Relaxed structures: VW3

Films of VW3 with (110) faces were cut to different thicknesses. Each has the bulk's composition, and bare surfaces. The in-plane lattice was held at the bulk's, and all atoms relaxed.

VW3 (Fm-3m), relaxed in r2SCAN (VASP):
{"group": "Fm-3m", "cell": {"a": 6.252}, "sites": [["V", "4a", 0, 0, 0], ["W", "4b", 0, 0, 0.5], ["W", "8c", 0.25, 0.25, 0.25]]}

The (110) surface of VW3 (Fm-3m), 4.4 Å film, relaxed in r2SCAN (VASP):
8
Lattice="4.421 0 0 0 6.2522 0 0 0 15.1956" pbc="T T F"
W 2.21 0 6.56
W 0 1.556 6.573
V 2.21 3.126 6.6
W 0 4.696 6.573
V 0 0 8.595
W 2.21 1.57 8.623
W 0 3.126 8.636
W 2.21 4.682 8.623

The (110) surface of VW3 (Fm-3m), 4.4 Å film, relaxed in PBEsol (GPAW):
8
Lattice="4.3958 0 0 0 6.2165 0 0 0 15.1956" pbc="T T F"
W 2.198 0 6.569
W 0 1.541 6.579
V 2.198 3.108 6.605
W 0 4.675 6.579
V 0 0 8.59
W 2.198 1.567 8.616
W 0 3.108 8.627
W 2.198 4.65 8.616

The (110) surface of VW3 (Fm-3m), 4.4 Å film, relaxed in LDA (SIESTA):
8
Lattice="4.3716 0 0 0 6.1824 0 0 0 15.1956" pbc="T T F"
W 2.186 0 6.574
W 0 1.528 6.586
V 2.186 3.091 6.618
W 0 4.654 6.586
V 0 0 8.577
W 2.186 1.563 8.61
W 0 3.091 8.622
W 2.186 4.619 8.61

The (110) surface of VW3 (Fm-3m), 6.6 Å film, relaxed in r2SCAN (VASP):
12
Lattice="4.421 0 0 0 6.2522 0 0 0 17.3913" pbc="T T F"
W 2.21 0 6.545
W 0 1.563 6.54
V 2.21 3.126 6.54
W 0 4.689 6.54
V 0 0 8.696
W 2.21 1.555 8.696
W 0 3.126 8.696
W 2.21 4.697 8.696
W 2.21 0 10.846
W 0 1.563 10.851
V 2.21 3.126 10.851
W 0 4.689 10.851

The (110) surface of VW3 (Fm-3m), 6.6 Å film, relaxed in PBEsol (GPAW):
12
Lattice="4.3958 0 0 0 6.2165 0 0 0 17.3913" pbc="T T F"
W 2.198 0 6.561
W 0 1.551 6.556
V 2.198 3.108 6.557
W 0 4.665 6.556
V 0 0 8.696
W 2.198 1.548 8.696
W 0 3.108 8.696
W 2.198 4.669 8.696
W 2.198 0 10.83
W 0 1.551 10.836
V 2.198 3.108 10.835
W 0 4.665 10.836

The (110) surface of VW3 (Fm-3m), 6.6 Å film, relaxed in LDA (SIESTA):
12
Lattice="4.3716 0 0 0 6.1824 0 0 0 17.3913" pbc="T T F"
W 2.186 0 6.574
W 0 1.542 6.57
V 2.186 3.091 6.573
W 0 4.64 6.57
V 0 0 8.696
W 2.186 1.54 8.696
W 0 3.091 8.696
W 2.186 4.642 8.696
W 2.186 0 10.817
W 0 1.542 10.821
V 2.186 3.091 10.818
W 0 4.64 10.821

The (110) surface of VW3 (Fm-3m), 8.8 Å film, relaxed in r2SCAN (VASP):
16
Lattice="4.421 0 0 0 6.2522 0 0 0 19.5869" pbc="T T F"
W 2.21 0 6.538
W 0 1.568 6.537
W 0 4.684 6.537
V 2.21 3.126 6.553
V 0 0 8.673
W 2.21 1.56 8.684
W 0 3.126 8.688
W 2.21 4.692 8.684
W 2.21 0 10.899
W 0 1.566 10.903
V 2.21 3.126 10.914
W 0 4.686 10.903
V 0 0 13.034
W 2.21 1.558 13.05
W 0 3.126 13.049
W 2.21 4.694 13.05

The (110) surface of VW3 (Fm-3m), 8.8 Å film, relaxed in PBEsol (GPAW):
16
Lattice="4.3958 0 0 0 6.2165 0 0 0 19.5869" pbc="T T F"
W 2.198 0 6.561
W 0 1.557 6.559
V 2.198 3.108 6.575
W 0 4.66 6.559
V 0 0 8.68
W 2.198 1.552 8.693
W 0 3.108 8.697
W 2.198 4.664 8.693
W 2.198 0 10.89
W 0 1.556 10.894
V 2.198 3.108 10.907
W 0 4.661 10.894
V 0 0 13.012
W 2.198 1.551 13.028
W 0 3.108 13.026
W 2.198 4.665 13.028

The (110) surface of VW3 (Fm-3m), 8.8 Å film, relaxed in LDA (SIESTA):
16
Lattice="4.3716 0 0 0 6.1824 0 0 0 19.5869" pbc="T T F"
W 2.186 0 6.581
W 0 1.548 6.58
V 2.186 3.091 6.601
W 0 4.634 6.58
V 0 0 8.685
W 2.186 1.544 8.701
W 0 3.091 8.706
W 2.186 4.638 8.701
W 2.186 0 10.881
W 0 1.547 10.886
V 2.186 3.091 10.902
W 0 4.636 10.886
V 0 0 12.986
W 2.186 1.543 13.007
W 0 3.091 13.006
W 2.186 4.64 13.007
